Relaxed structures: C5H10N10O2

Hydrostatic pressure was applied to C5H10N10O2. The atoms and the lattice relaxed at each pressure.

C5H10N10O2 (P-1), relaxed in HSE06+D3 (VASP):
{"group": "P-1", "cell": {"a": 7.294, "b": 7.932, "c": 10.181, "alpha": 105.04, "beta": 94.28, "gamma": 97.02}, "sites": [["C", "2i", 0.0818, 0.0087, 0.1905], ["C", "2i", 0.1925, 0.1803, 0.1859], ["C", "2i", 0.2863, 0.6651, 0.7669], ["C", "2i", 0.4096, 0.1862, 0.6049], ["C", "2i", 0.4912, 0.6478, 0.7731], ["H", "2i", 0.065, 0.9802, 0.8263], ["H", "2i", 0.108, 0.9842, 0.2906], ["H", "2i", 0.1506, 0.289, 0.2615], ["H", "2i", 0.1715, 0.203, 0.0853], ["H", "2i", 0.2065, 0.5354, 0.7547], ["H", "2i", 0.2577, 0.7539, 0.8619], ["H", "2i", 0.4122, 0.157, 0.3131], ["H", "2i", 0.4391, 0.0793, 0.1495], ["H", "2i", 0.4682, 0.3939, 0.1365], ["H", "2i", 0.4766, 0.4479, 0.3171], ["N", "2i", 0.1253, 0.8632, 0.0809], ["N", "2i", 0.1406, 0.7239, 0.1076], ["N", "2i", 0.1601, 0.5885, 0.1187], ["N", "2i", 0.1679, 0.5818, 0.428], ["N", "2i", 0.1979, 0.6523, 0.5413], ["N", "2i", 0.2239, 0.7444, 0.6591], ["N", "2i", 0.3701, 0.225, 0.5048], ["N", "2i", 0.3883, 0.1821, 0.821], ["N", "2i", 0.3939, 0.1817, 0.2188], ["N", "2i", 0.4695, 0.1298, 0.7082], ["O", "2i", 0.2753, 0.2876, 0.8324], ["O", "2i", 0.4332, 0.1172, 0.9159]]}

C5H10N10O2 (P-1), relaxed in r2SCAN+D3(BJ)-ATM (our DFT code):
{"group": "P-1", "cell": {"a": 7.213, "b": 7.907, "c": 10.128, "alpha": 104.4, "beta": 94.12, "gamma": 97.78}, "sites": [["C", "2i", 0.0781, 0.0092, 0.1908], ["C", "2i", 0.1905, 0.1822, 0.1854], ["C", "2i", 0.2808, 0.6617, 0.7677], ["C", "2i", 0.4168, 0.1868, 0.6059], ["C", "2i", 0.4877, 0.6441, 0.7738], ["H", "2i", 0.0707, 0.9823, 0.8272], ["H", "2i", 0.1045, 0.9841, 0.2912], ["H", "2i", 0.1493, 0.2907, 0.2608], ["H", "2i", 0.1707, 0.2047, 0.084], ["H", "2i", 0.1971, 0.5322, 0.7551], ["H", "2i", 0.253, 0.7509, 0.8623], ["H", "2i", 0.4129, 0.159, 0.3137], ["H", "2i", 0.4393, 0.0817, 0.149], ["H", "2i", 0.4709, 0.3979, 0.1354], ["H", "2i", 0.4807, 0.4503, 0.3169], ["N", "2i", 0.1245, 0.8652, 0.0807], ["N", "2i", 0.1387, 0.7246, 0.1074], ["N", "2i", 0.158, 0.5882, 0.1173], ["N", "2i", 0.1664, 0.5805, 0.4271], ["N", "2i", 0.196, 0.6498, 0.5405], ["N", "2i", 0.2214, 0.743, 0.6583], ["N", "2i", 0.3775, 0.2265, 0.5052], ["N", "2i", 0.3917, 0.1805, 0.8231], ["N", "2i", 0.3946, 0.1836, 0.2185], ["N", "2i", 0.4766, 0.1293, 0.7095], ["O", "2i", 0.2776, 0.2855, 0.8331], ["O", "2i", 0.4357, 0.1146, 0.9189]]}

C5H10N10O2 (P-1), at 0.5 GPa, relaxed in HSE06+D3 (VASP):
{"group": "P-1", "cell": {"a": 7.141, "b": 7.809, "c": 10.135, "alpha": 105.11, "beta": 94.28, "gamma": 96.65}, "sites": [["C", "2i", 0.08, 0.0049, 0.1889], ["C", "2i", 0.1915, 0.1799, 0.1863], ["C", "2i", 0.2772, 0.6652, 0.7607], ["C", "2i", 0.404, 0.1892, 0.6046], ["C", "2i", 0.4862, 0.6468, 0.7693], ["H", "2i", 0.0699, 0.9841, 0.8285], ["H", "2i", 0.1061, 0.9785, 0.2888], ["H", "2i", 0.1479, 0.2894, 0.2629], ["H", "2i", 0.1705, 0.2044, 0.0858], ["H", "2i", 0.1948, 0.5337, 0.7451], ["H", "2i", 0.2458, 0.7529, 0.8567], ["H", "2i", 0.4146, 0.153, 0.3133], ["H", "2i", 0.4432, 0.0769, 0.149], ["H", "2i", 0.4746, 0.3973, 0.1403], ["H", "2i", 0.4788, 0.449, 0.3214], ["N", "2i", 0.1263, 0.8593, 0.0775], ["N", "2i", 0.1458, 0.7178, 0.103], ["N", "2i", 0.1582, 0.5926, 0.4208], ["N", "2i", 0.1693, 0.5806, 0.1133], ["N", "2i", 0.1899, 0.6603, 0.5351], ["N", "2i", 0.2181, 0.7506, 0.6543], ["N", "2i", 0.3612, 0.2282, 0.5044], ["N", "2i", 0.3857, 0.1871, 0.8218], ["N", "2i", 0.3966, 0.1801, 0.2194], ["N", "2i", 0.4677, 0.1328, 0.7081], ["O", "2i", 0.2702, 0.2949, 0.8332], ["O", "2i", 0.4318, 0.1217, 0.9175]]}

C5H10N10O2 (P-1), at 0.5 GPa, relaxed in r2SCAN+D3(BJ)-ATM (our DFT code):
{"group": "P-1", "cell": {"a": 7.04, "b": 7.797, "c": 10.056, "alpha": 103.91, "beta": 93.64, "gamma": 97.79}, "sites": [["C", "2i", 0.0741, 0.0074, 0.1902], ["C", "2i", 0.1892, 0.184, 0.1869], ["C", "2i", 0.2697, 0.6603, 0.7622], ["C", "2i", 0.4084, 0.1892, 0.6054], ["C", "2i", 0.4812, 0.6417, 0.7711], ["H", "2i", 0.0778, 0.984, 0.8291], ["H", "2i", 0.0983, 0.9785, 0.2903], ["H", "2i", 0.147, 0.2915, 0.2645], ["H", "2i", 0.1695, 0.2112, 0.0863], ["H", "2i", 0.1827, 0.5293, 0.7471], ["H", "2i", 0.2378, 0.7483, 0.8571], ["H", "2i", 0.4154, 0.1538, 0.3127], ["H", "2i", 0.443, 0.0822, 0.1469], ["H", "2i", 0.4806, 0.4036, 0.1379], ["H", "2i", 0.4832, 0.4517, 0.3198], ["N", "2i", 0.1246, 0.8649, 0.0788], ["N", "2i", 0.1424, 0.7221, 0.1045], ["N", "2i", 0.1617, 0.5888, 0.42], ["N", "2i", 0.1655, 0.5837, 0.1126], ["N", "2i", 0.1905, 0.6557, 0.5343], ["N", "2i", 0.2156, 0.7469, 0.6528], ["N", "2i", 0.3642, 0.2287, 0.5043], ["N", "2i", 0.39, 0.186, 0.825], ["N", "2i", 0.3976, 0.1834, 0.2185], ["N", "2i", 0.4732, 0.1318, 0.7091], ["O", "2i", 0.2748, 0.2939, 0.8363], ["O", "2i", 0.436, 0.1193, 0.9214]]}

C5H10N10O2 (P-1), at 1 GPa, relaxed in HSE06+D3 (VASP):
{"group": "P-1", "cell": {"a": 7.027, "b": 7.72, "c": 10.046, "alpha": 104.47, "beta": 93.61, "gamma": 97.11}, "sites": [["C", "2i", 0.0764, 0.0021, 0.1896], ["C", "2i", 0.1905, 0.1803, 0.1887], ["C", "2i", 0.27, 0.6642, 0.7571], ["C", "2i", 0.3967, 0.1909, 0.6046], ["C", "2i", 0.4818, 0.6457, 0.7677], ["H", "2i", 0.0753, 0.9862, 0.8275], ["H", "2i", 0.1009, 0.9719, 0.2893], ["H", "2i", 0.1473, 0.2883, 0.2678], ["H", "2i", 0.1694, 0.2094, 0.0889], ["H", "2i", 0.1849, 0.5315, 0.7402], ["H", "2i", 0.2356, 0.7511, 0.8532], ["H", "2i", 0.4163, 0.1465, 0.3121], ["H", "2i", 0.4444, 0.0769, 0.1464], ["H", "2i", 0.4802, 0.449, 0.3232], ["H", "2i", 0.4823, 0.4009, 0.1414], ["N", "2i", 0.1246, 0.8586, 0.0765], ["N", "2i", 0.1471, 0.7153, 0.101], ["N", "2i", 0.1563, 0.5977, 0.4155], ["N", "2i", 0.173, 0.5765, 0.11], ["N", "2i", 0.1873, 0.664, 0.5305], ["N", "2i", 0.2157, 0.753, 0.6502], ["N", "2i", 0.3483, 0.2294, 0.5041], ["N", "2i", 0.3858, 0.1909, 0.8245], ["N", "2i", 0.3981, 0.1789, 0.2193], ["N", "2i", 0.4653, 0.1348, 0.7083], ["O", "2i", 0.2708, 0.3014, 0.8376], ["O", "2i", 0.4342, 0.125, 0.9207]]}

C5H10N10O2 (P-1), at 1 GPa, relaxed in rVV10 (our DFT code):
{"group": "P-1", "cell": {"a": 6.933, "b": 7.701, "c": 10.065, "alpha": 104.43, "beta": 93.26, "gamma": 97.29}, "sites": [["C", "2i", 0.0706, 0.0022, 0.1896], ["C", "2i", 0.1861, 0.1827, 0.1882], ["C", "2i", 0.2619, 0.6584, 0.7558], ["C", "2i", 0.3977, 0.1909, 0.6044], ["C", "2i", 0.4778, 0.6394, 0.7668], ["H", "2i", 0.0844, 0.9887, 0.8292], ["H", "2i", 0.0946, 0.9719, 0.2898], ["H", "2i", 0.1418, 0.2915, 0.2678], ["H", "2i", 0.1659, 0.2119, 0.0879], ["H", "2i", 0.1739, 0.5247, 0.7369], ["H", "2i", 0.2248, 0.7457, 0.852], ["H", "2i", 0.4166, 0.1486, 0.3128], ["H", "2i", 0.4475, 0.0793, 0.1455], ["H", "2i", 0.4819, 0.4546, 0.3249], ["H", "2i", 0.4857, 0.408, 0.1422], ["N", "2i", 0.1237, 0.8569, 0.0761], ["N", "2i", 0.1458, 0.7115, 0.1014], ["N", "2i", 0.1565, 0.5956, 0.4103], ["N", "2i", 0.1729, 0.5702, 0.1088], ["N", "2i", 0.1849, 0.6603, 0.5267], ["N", "2i", 0.21, 0.7505, 0.6477], ["N", "2i", 0.3483, 0.2295, 0.503], ["N", "2i", 0.3868, 0.194, 0.8277], ["N", "2i", 0.3991, 0.1818, 0.2193], ["N", "2i", 0.4679, 0.1341, 0.7081], ["O", "2i", 0.2696, 0.3074, 0.8413], ["O", "2i", 0.436, 0.1262, 0.9251]]}

C5H10N10O2 (P-1), at 1 GPa, relaxed in r2SCAN+D3(BJ) (our DFT code):
{"group": "P-1", "cell": {"a": 6.904, "b": 7.681, "c": 9.971, "alpha": 103.43, "beta": 93.01, "gamma": 97.71}, "sites": [["C", "2i", 0.0704, 0.005, 0.1902], ["C", "2i", 0.1873, 0.1848, 0.1889], ["C", "2i", 0.2629, 0.6589, 0.7572], ["C", "2i", 0.3999, 0.1925, 0.6053], ["C", "2i", 0.4781, 0.6403, 0.7687], ["H", "2i", 0.0838, 0.9857, 0.8289], ["H", "2i", 0.0932, 0.9722, 0.2901], ["H", "2i", 0.144, 0.2914, 0.2685], ["H", "2i", 0.1679, 0.2162, 0.0887], ["H", "2i", 0.1746, 0.526, 0.7392], ["H", "2i", 0.2258, 0.7447, 0.8526], ["H", "2i", 0.4167, 0.1476, 0.3119], ["H", "2i", 0.4457, 0.082, 0.1449], ["H", "2i", 0.4814, 0.4518, 0.3224], ["H", "2i", 0.4866, 0.4076, 0.1399], ["N", "2i", 0.1241, 0.8639, 0.0771], ["N", "2i", 0.1451, 0.7189, 0.1017], ["N", "2i", 0.1577, 0.5968, 0.4139], ["N", "2i", 0.1717, 0.5788, 0.1087], ["N", "2i", 0.1874, 0.6615, 0.5288], ["N", "2i", 0.2137, 0.7511, 0.6483], ["N", "2i", 0.3497, 0.2318, 0.5041], ["N", "2i", 0.3882, 0.1916, 0.8276], ["N", "2i", 0.399, 0.1822, 0.2188], ["N", "2i", 0.4705, 0.1359, 0.7093], ["O", "2i", 0.2709, 0.3013, 0.8401], ["O", "2i", 0.4375, 0.1245, 0.9246]]}

C5H10N10O2 (P-1), at 1 GPa, relaxed in r2SCAN+D3(BJ)-ATM (our DFT code):
{"group": "P-1", "cell": {"a": 6.929, "b": 7.702, "c": 9.993, "alpha": 103.55, "beta": 93.14, "gamma": 97.72}, "sites": [["C", "2i", 0.071, 0.0049, 0.1907], ["C", "2i", 0.1874, 0.1842, 0.1891], ["C", "2i", 0.2645, 0.6593, 0.7577], ["C", "2i", 0.4012, 0.1925, 0.6052], ["C", "2i", 0.4791, 0.6407, 0.7685], ["H", "2i", 0.083, 0.9859, 0.8278], ["H", "2i", 0.0945, 0.9725, 0.2905], ["H", "2i", 0.1444, 0.2908, 0.2686], ["H", "2i", 0.1678, 0.2147, 0.0889], ["H", "2i", 0.1764, 0.5268, 0.7407], ["H", "2i", 0.2286, 0.746, 0.853], ["H", "2i", 0.4165, 0.1483, 0.3122], ["H", "2i", 0.4449, 0.0818, 0.1456], ["H", "2i", 0.4815, 0.4515, 0.3227], ["H", "2i", 0.4849, 0.4068, 0.1403], ["N", "2i", 0.123, 0.8635, 0.0774], ["N", "2i", 0.1442, 0.7189, 0.1019], ["N", "2i", 0.1582, 0.5949, 0.4148], ["N", "2i", 0.171, 0.5792, 0.1091], ["N", "2i", 0.1877, 0.6602, 0.5295], ["N", "2i", 0.2139, 0.7504, 0.6488], ["N", "2i", 0.352, 0.2321, 0.5043], ["N", "2i", 0.3892, 0.1913, 0.827], ["N", "2i", 0.3985, 0.1821, 0.2191], ["N", "2i", 0.4708, 0.1353, 0.7089], ["O", "2i", 0.2731, 0.3013, 0.8399], ["O", "2i", 0.438, 0.124, 0.9237]]}

C5H10N10O2 (P-1), at 2 GPa, relaxed in HSE06+D3 (VASP):
{"group": "P-1", "cell": {"a": 6.86, "b": 7.596, "c": 9.884, "alpha": 103.45, "beta": 92.37, "gamma": 97.39}, "sites": [["C", "2i", 0.0682, 0.9994, 0.1918], ["C", "2i", 0.1854, 0.1811, 0.1922], ["C", "2i", 0.2646, 0.663, 0.7529], ["C", "2i", 0.3847, 0.195, 0.6049], ["C", "2i", 0.4806, 0.6442, 0.7656], ["H", "2i", 0.0863, 0.9878, 0.8248], ["H", "2i", 0.0899, 0.9636, 0.2916], ["H", "2i", 0.141, 0.2874, 0.274], ["H", "2i", 0.1655, 0.2156, 0.0925], ["H", "2i", 0.1769, 0.5288, 0.7351], ["H", "2i", 0.2248, 0.7485, 0.8495], ["H", "2i", 0.4148, 0.1387, 0.3122], ["H", "2i", 0.4443, 0.0776, 0.1443], ["H", "2i", 0.476, 0.4488, 0.3259], ["H", "2i", 0.4874, 0.4055, 0.1425], ["N", "2i", 0.1198, 0.8589, 0.0758], ["N", "2i", 0.146, 0.7129, 0.0992], ["N", "2i", 0.1525, 0.6028, 0.4088], ["N", "2i", 0.176, 0.5721, 0.1067], ["N", "2i", 0.1856, 0.668, 0.5243], ["N", "2i", 0.2172, 0.7565, 0.6443], ["N", "2i", 0.3255, 0.2342, 0.5055], ["N", "2i", 0.3889, 0.197, 0.8287], ["N", "2i", 0.3968, 0.1776, 0.2203], ["N", "2i", 0.4632, 0.1388, 0.7076], ["O", "2i", 0.2734, 0.3108, 0.8458], ["O", "2i", 0.4413, 0.1286, 0.925]]}

C5H10N10O2 (P-1), at 2 GPa, relaxed in rVV10 (our DFT code):
{"group": "P-1", "cell": {"a": 6.799, "b": 7.563, "c": 9.907, "alpha": 103.3, "beta": 91.87, "gamma": 97.62}, "sites": [["C", "2i", 0.0626, 0.9985, 0.1918], ["C", "2i", 0.1816, 0.1828, 0.1927], ["C", "2i", 0.2586, 0.6576, 0.75], ["C", "2i", 0.3843, 0.195, 0.6048], ["C", "2i", 0.4778, 0.6389, 0.7633], ["H", "2i", 0.0841, 0.9603, 0.2912], ["H", "2i", 0.0943, 0.99, 0.8253], ["H", "2i", 0.1366, 0.2893, 0.2755], ["H", "2i", 0.1633, 0.2191, 0.0929], ["H", "2i", 0.1689, 0.5219, 0.7294], ["H", "2i", 0.2155, 0.7424, 0.8468], ["H", "2i", 0.4142, 0.1376, 0.3127], ["H", "2i", 0.4465, 0.0792, 0.1433], ["H", "2i", 0.4759, 0.4529, 0.3289], ["H", "2i", 0.4907, 0.4123, 0.1448], ["N", "2i", 0.1171, 0.857, 0.0739], ["N", "2i", 0.1458, 0.7092, 0.0977], ["N", "2i", 0.1528, 0.604, 0.4025], ["N", "2i", 0.1791, 0.5664, 0.1037], ["N", "2i", 0.1844, 0.6666, 0.5196], ["N", "2i", 0.2142, 0.7558, 0.6409], ["N", "2i", 0.323, 0.2335, 0.5046], ["N", "2i", 0.3897, 0.2007, 0.8318], ["N", "2i", 0.3973, 0.179, 0.2208], ["N", "2i", 0.466, 0.1393, 0.7074], ["O", "2i", 0.2708, 0.316, 0.8489], ["O", "2i", 0.4451, 0.1323, 0.9298]]}

C5H10N10O2 (P-1), at 2 GPa, relaxed in r2SCAN+D3(BJ) (our DFT code):
{"group": "P-1", "cell": {"a": 6.763, "b": 7.555, "c": 9.814, "alpha": 102.41, "beta": 91.76, "gamma": 97.89}, "sites": [["C", "2i", 0.0625, 0.002, 0.193], ["C", "2i", 0.1822, 0.1851, 0.1928], ["C", "2i", 0.2595, 0.6586, 0.7529], ["C", "2i", 0.3872, 0.1979, 0.6062], ["C", "2i", 0.4783, 0.6395, 0.7661], ["H", "2i", 0.0833, 0.9631, 0.2928], ["H", "2i", 0.0941, 0.9869, 0.8245], ["H", "2i", 0.1376, 0.2904, 0.2748], ["H", "2i", 0.1647, 0.2215, 0.0925], ["H", "2i", 0.1689, 0.5245, 0.7345], ["H", "2i", 0.2176, 0.7435, 0.8488], ["H", "2i", 0.4139, 0.1399, 0.3132], ["H", "2i", 0.4449, 0.0817, 0.1441], ["H", "2i", 0.4761, 0.4513, 0.3254], ["H", "2i", 0.49, 0.4113, 0.1413], ["N", "2i", 0.1184, 0.8641, 0.0762], ["N", "2i", 0.1445, 0.7166, 0.0994], ["N", "2i", 0.1545, 0.6028, 0.4068], ["N", "2i", 0.1759, 0.5748, 0.1049], ["N", "2i", 0.1866, 0.6662, 0.5225], ["N", "2i", 0.217, 0.7554, 0.6422], ["N", "2i", 0.3267, 0.2382, 0.5063], ["N", "2i", 0.3908, 0.198, 0.832], ["N", "2i", 0.3969, 0.1803, 0.2207], ["N", "2i", 0.4681, 0.1408, 0.7088], ["O", "2i", 0.2727, 0.3106, 0.8485], ["O", "2i", 0.445, 0.129, 0.929]]}

C5H10N10O2 (P-1), at 2 GPa, relaxed in r2SCAN+D3(BJ)-ATM (our DFT code):
{"group": "P-1", "cell": {"a": 6.775, "b": 7.574, "c": 9.828, "alpha": 102.41, "beta": 91.8, "gamma": 97.94}, "sites": [["C", "2i", 0.0627, 0.0021, 0.1933], ["C", "2i", 0.1822, 0.1848, 0.1928], ["C", "2i", 0.2602, 0.6588, 0.7536], ["C", "2i", 0.3881, 0.1978, 0.6061], ["C", "2i", 0.4786, 0.6398, 0.7667], ["H", "2i", 0.0839, 0.9635, 0.2929], ["H", "2i", 0.0937, 0.987, 0.8241], ["H", "2i", 0.1377, 0.29, 0.2745], ["H", "2i", 0.1647, 0.2209, 0.0924], ["H", "2i", 0.1696, 0.5251, 0.7358], ["H", "2i", 0.2187, 0.7442, 0.8491], ["H", "2i", 0.4136, 0.1407, 0.3133], ["H", "2i", 0.4445, 0.0817, 0.1444], ["H", "2i", 0.4762, 0.4512, 0.3246], ["H", "2i", 0.4896, 0.4103, 0.1406], ["N", "2i", 0.1181, 0.8643, 0.0765], ["N", "2i", 0.1438, 0.717, 0.0997], ["N", "2i", 0.1551, 0.601, 0.4077], ["N", "2i", 0.1746, 0.5754, 0.1052], ["N", "2i", 0.1871, 0.6649, 0.5231], ["N", "2i", 0.2172, 0.7545, 0.6425], ["N", "2i", 0.328, 0.2384, 0.5064], ["N", "2i", 0.3914, 0.1976, 0.8317], ["N", "2i", 0.3967, 0.1804, 0.2207], ["N", "2i", 0.4682, 0.1404, 0.7085], ["O", "2i", 0.274, 0.3101, 0.8485], ["O", "2i", 0.4452, 0.1282, 0.9284]]}
